Relaxed structures: Ta3NbW2Ru2

In Ta3NbW2Ru2, every Ru atom was replaced by Cu, Mo or Ag. Each began in the structure of Ta3NbW2Ru2, and the atoms and the lattice relaxed within its symmetry.

Ta3NbW2Mo2 (Pmm2), relaxed in PBEsol:
{"group": "Pmm2", "cell": {"a": 3.199, "b": 6.4, "c": 6.404}, "sites": [["Mo", "2g", 0, 0.2497, 0.9997], ["Nb", "1c", 0.5, 0, 0.7513], ["Ta", "1c", 0.5, 0, 0.2487], ["Ta", "1d", 0.5, 0.5, 0.2488], ["Ta", "1d", 0.5, 0.5, 0.7512], ["W", "2g", 0, 0.2497, 0.5003]]}

Ta3NbW2Ag2 (Pmm2), held on the lattice of Ta3NbW2Ru2, relaxed in r2SCAN:
{"group": "Pmm2", "cell": {"a": 3.19, "b": 6.382, "c": 6.397}, "sites": [["Ag", "2g", 0, 0.2528, 0.0009], ["Nb", "1c", 0.5, 0, 0.7334], ["Ta", "1c", 0.5, 0, 0.2645], ["Ta", "1d", 0.5, 0.5, 0.2682], ["Ta", "1d", 0.5, 0.5, 0.7328], ["W", "2g", 0, 0.2495, 0.4997]]}

Ta3NbW2Ag2 (Pmm2), held on the lattice of Ta3NbW2Ru2, relaxed in PBEsol:
{"group": "Pmm2", "cell": {"a": 3.174, "b": 6.35, "c": 6.353}, "sites": [["Ag", "2g", 0, 0.2525, 0.0006], ["Nb", "1c", 0.5, 0, 0.7341], ["Ta", "1c", 0.5, 0, 0.2638], ["Ta", "1d", 0.5, 0.5, 0.2673], ["Ta", "1d", 0.5, 0.5, 0.7338], ["W", "2g", 0, 0.2494, 0.4999]]}
